Relaxed structures: Al4C2Si

In Al4C2Si, every Si atom was replaced by Ge or Sn. Each began in the structure of Al4C2Si, and the atoms and the lattice relaxed within its symmetry.

Al4C2Si (R3m), unstable to distortion according to a learned potential, relaxed in PBE (VASP):
{"group": "R3m", "cell": {"a": 3.206, "c": 33.62}, "sites": [["Al", "3a", 0, 0, 0.1114], ["Al", "3a", 0, 0, 0.3154], ["Al", "3a", 0, 0, 0.7093], ["Al", "3a", 0, 0, 0.8434], ["C", "3a", 0, 0, 0.0123], ["C", "3a", 0, 0, 0.7671], ["Si", "3a", 0, 0, 0.2411]]}

Al4C2Ge (R3m), unstable to distortion according to a learned potential, relaxed in PBE (VASP):
{"group": "R3m", "cell": {"a": 3.23, "c": 33.92}, "sites": [["Al", "3a", 0, 0, 0.1612], ["Al", "3a", 0, 0, 0.2898], ["Al", "3a", 0, 0, 0.6831], ["Al", "3a", 0, 0, 0.8893], ["C", "3a", 0, 0, 0.232], ["C", "3a", 0, 0, 0.9856], ["Ge", "3a", 0, 0, 0.759]]}

Al4C2Sn (R3m), unstable to distortion according to a learned potential, relaxed in PBE (VASP):
{"group": "R3m", "cell": {"a": 3.267, "c": 35.837}, "sites": [["Al", "3a", 0, 0, 0.1072], ["Al", "3a", 0, 0, 0.3215], ["Al", "3a", 0, 0, 0.7115], ["Al", "3a", 0, 0, 0.8307], ["C", "3a", 0, 0, 0.0183], ["C", "3a", 0, 0, 0.7667], ["Sn", "3a", 0, 0, 0.2441]]}
